Tetragonal Rb5AgSOTe from first principles

This crystal was derived from Rb5NaO2Te (P4/mmm) by replacing 50% of the O by S in an ordered pattern, then replacing Na by Ag.

r2SCAN: meta-GGA DFT (our DFT code), gave the structure
G0W0@HSE06: many-body GW (VASP), at the r2SCAN geometry
PBEsol: plane-wave DFT (our DFT code), relaxed for itself

Computing times, on virtual CPUs of a shared AMD EPYC server
Method | k-points | One run
r2SCAN (our DFT code) | 5×5×3 | 66 s on 1 CPU
PBEsol (our DFT code) | 5×5×3 | 31 s on 1 CPU
r2SCAN+D3(BJ)-ATM (our DFT code) | 5×5×3 | 69 s on 2 CPUs
mBEEF (VASP) | 5×5×3 | not given
MN12-SX (VASP) | 3×3×2 | not given
HSE06 (our DFT code) | 3×3×2 | 69 s on 1 CPU
G0W0@HSE06 (VASP) | 2×2×1 | not given
evGW0@r2SCAN (VASP) | 2×2×1 | not given
One run is the wall time to compute the 9-atom cell from scratch, at fixed geometry with those k-points, plus any analysis of its bands, orbitals and charges, which differs between methods.

The G0W0@HSE06 gap is rough, as its basis and k-mesh aren't fully converged. Spin-orbit coupling is left out of the properties listed below, though the crystal holds Te. The formation energy's elemental references include the S8 molecule.

The crystal is tetragonal (P4mm). Its primitive cell in extended XYZ format, in Å:
9
Lattice="5.9152 0 0 0 5.9152 0 0 0 10.4134" pbc="T T T"
S 0 0 3.351
O 0 0 7.675
Ag 0 0 5.657
Rb 0 0 10.234
Rb 0 2.958 2.317
Rb 0 2.958 7.729
Rb 2.958 0 2.317
Rb 2.958 0 7.729
Te 2.958 2.958 10.265

Property | r2SCAN | G0W0@HSE06 | PBEsol
Band gap (eV) | 1.90 | 3.33 | 1.57
Formation energy (eV/atom) | −1.065 | n/a | −0.912
Volume per atom (Å³) | 40.48 | n/a | 39.21
Mean static permittivity | 7.7 | n/a | 8.9
Harmonic-mean electron mass (m_e) | 0.427 | n/a | 0.369

In r2SCAN the gap is nearly direct; the valence edge is mainly O p and S p. The self-consistent evGW0@r2SCAN in the program VASP gives a band gap of 3.25 eV.

At 0 K, r2SCAN finds no imaginary vibration at the zone centre, though PBEsol finds almost no stiffness against one strain.